Relaxed structures: LiGaO2

A uniaxial stress strained LiGaO2 along [0001]. Positive strain is tensile. Indices refer to the conventional cell of the ordered crystal (R-3m). On the cubic axes of the simpler crystal in which Li and Ga aren't told apart, [0001] is of the type <111>. The atoms and the rest of the lattice relaxed, so that the only stress is the imposed one.

LiGaO2 (R-3m), -0.5% uniaxial strain along [0001], relaxed in PBEsol (VASP):
{"group": "R-3m", "cell": {"a": 2.918, "c": 14.358}, "sites": [["Ga", "3b", 0, 0, 0.5], ["Li", "3a", 0, 0, 0], ["O", "6c", 0, 0, 0.2422]]}

LiGaO2 (R-3m), -1% uniaxial strain along [0001], relaxed in PBEsol (VASP):
{"group": "R-3m", "cell": {"a": 2.919, "c": 14.286}, "sites": [["Ga", "3b", 0, 0, 0.5], ["Li", "3a", 0, 0, 0], ["O", "6c", 0, 0, 0.2424]]}

LiGaO2 (R-3m), -1.5% uniaxial strain along [0001], relaxed in PBEsol (VASP):
{"group": "R-3m", "cell": {"a": 2.921, "c": 14.214}, "sites": [["Ga", "3b", 0, 0, 0.5], ["Li", "3a", 0, 0, 0], ["O", "6c", 0, 0, 0.2426]]}

LiGaO2 (R-3m), -1.5% uniaxial strain along [0001], other dimensions held, relaxed in PBEsol (VASP):
{"group": "R-3m", "cell": {"a": 2.916, "c": 14.214}, "sites": [["Ga", "3b", 0, 0, 0.5], ["Li", "3a", 0, 0, 0], ["O", "6c", 0, 0, 0.2427]]}
